Relaxed structures: LiCuO

In LiCuO, one Li atom in 12 was replaced by Na, Zn or Cd. All runs used one cell of 36 atoms, in which the atoms and the lattice relaxed.

Na substituting for Li in LiCuO (I4/mmm), 1 in 12, relaxed in PBE (VASP):
{"group": "Imm2", "cell": {"a": 8.564, "b": 11.899, "c": 8.486}, "sites": [["Cu", "4c", 0.1542, 0, 0.1532], ["Cu", "4c", 0.1578, 0, 0.8372], ["Cu", "8e", 0.1586, 0.335, 0.1587], ["Cu", "8e", 0.1586, 0.3191, 0.8429], ["Li", "2b", 0, 0.5, 0.3567], ["Li", "4c", 0.1512, 0, 0.4936], ["Li", "4d", 0, 0.1593, 0.6426], ["Li", "4d", 0, 0.1673, 0.3477], ["Li", "8e", 0.1477, 0.3321, 0.5019], ["Na", "2b", 0, 0.5, 0.6925], ["O", "2a", 0, 0, 0.3077], ["O", "2a", 0, 0, 0.6851], ["O", "4c", 0.1939, 0.5, 0.4976], ["O", "4d", 0, 0.3134, 0.6935], ["O", "4d", 0, 0.3342, 0.3103], ["O", "8e", 0.1911, 0.1657, 0.4983]]}

Zn substituting for Li in LiCuO (I4/mmm), 1 in 12, relaxed in PBE (VASP):
{"group": "Imm2", "cell": {"a": 8.497, "b": 11.766, "c": 8.531}, "sites": [["Cu", "4c", 0.1571, 0, 0.8383], ["Cu", "4c", 0.1616, 0, 0.1603], ["Cu", "8e", 0.1586, 0.3336, 0.1572], ["Cu", "8e", 0.1601, 0.3291, 0.8389], ["Li", "2b", 0, 0.5, 0.3598], ["Li", "4c", 0.1532, 0, 0.4949], ["Li", "4d", 0, 0.162, 0.6426], ["Li", "4d", 0, 0.1673, 0.3495], ["Li", "8e", 0.1486, 0.3343, 0.4968], ["O", "2a", 0, 0, 0.309], ["O", "2a", 0, 0, 0.6856], ["O", "4c", 0.1929, 0.5, 0.4971], ["O", "4d", 0, 0.3234, 0.6834], ["O", "4d", 0, 0.334, 0.3081], ["O", "8e", 0.1902, 0.1679, 0.4986], ["Zn", "2b", 0, 0.5, 0.7312]]}

Cd substituting for Li in LiCuO (I4/mmm), 1 in 12, relaxed in PBE (VASP):
{"group": "Imm2", "cell": {"a": 8.637, "b": 11.712, "c": 8.47}, "sites": [["Cd", "2b", 0, 0.5, 0.9704], ["Cu", "4c", 0.1545, 0, 0.8247], ["Cu", "4c", 0.1553, 0, 0.1462], ["Cu", "8e", 0.1597, 0.3268, 0.8303], ["Cu", "8e", 0.1601, 0.3365, 0.1511], ["Li", "2b", 0, 0.5, 0.367], ["Li", "4c", 0.1456, 0, 0.4843], ["Li", "4d", 0, 0.1617, 0.634], ["Li", "4d", 0, 0.169, 0.3402], ["Li", "8e", 0.1444, 0.3387, 0.5021], ["O", "2a", 0, 0, 0.2999], ["O", "2a", 0, 0, 0.6708], ["O", "4c", 0.2016, 0.5, 0.4846], ["O", "4d", 0, 0.3177, 0.6847], ["O", "4d", 0, 0.3345, 0.3017], ["O", "8e", 0.1902, 0.1693, 0.4893]]}
